Tetragonal Mg2CdZnSe4 from first principles

Mg2CdZnSe4 was derived from Mg2CdZnO4 (P4/mmm; itself made from Mg3ZnO4 by substitution) by replacing O by Se.

r2SCAN: meta-GGA DFT (our DFT code), gave the structure
PBEsol: plane-wave DFT (our DFT code), relaxed for itself
SevenNet-l3i5: machine-learned potential, relaxed for itself

Computing times, on virtual CPUs of a shared Intel Xeon (Granite Rapids) server
Method | k-points | One run
r2SCAN (our DFT code) | 7×7×7 | 1.9 min on 1 CPU
r2SCAN (VASP) | 7×7×7 | not given
PBEsol (our DFT code) | 7×7×7 | 83 s on 1 CPU
r2SCAN+rVV10 (our DFT code) | 7×7×7 | 73 s on 1 CPU
HSE03 (our DFT code) | 4×4×4 | 91 s on 4 CPUs
SevenNet-l3i5 | n/a | under 1 s on 1 CPU
One run is the wall time to compute the 8-atom cell from scratch, at fixed geometry with those k-points, plus any analysis of its bands, orbitals and charges, which differs between methods.

A machine-learned potential finds that this structure, once disturbed, distorts and gains at least 16 meV per atom. The density of states is a broadened average over interpolated bands, and can be 20% or more from the value at the Fermi level itself. The orbitals' densities at the program's own Fermi level add up to more than the r2SCAN density of states. Two such values in three are over 10% too low, and some by half.

Tetragonal, P4/mmm (No. 123), with a = 5.502 Å, c = 5.510 Å
Se 2f (0, 1/2, 0), 1d (1/2, 1/2, 1/2), 1b (0, 0, 1/2)
Mg 2e (0, 1/2, 1/2)
Zn 1a (0, 0, 0)
Cd 1c (1/2, 1/2, 0)

Property | r2SCAN | PBEsol | SevenNet-l3i5
Formation energy (eV/atom) | −0.998 | −0.826 | −0.809
Volume per atom (Å³) | 20.85 | 20.42 | 21.44
Bulk modulus (GPa) | n/a | n/a | 66
Density of states at E_F (states/eV per atom) | 0.06 | 0.11 | n/a
Highest phonon at Γ (cm⁻¹) | n/a | 212 | 184

It has no band gap in r2SCAN, and the states at the Fermi level are mainly Se p.

At 0 K, PBEsol finds it unstable, with imaginary vibration at the zone centre (down to 35i cm⁻¹).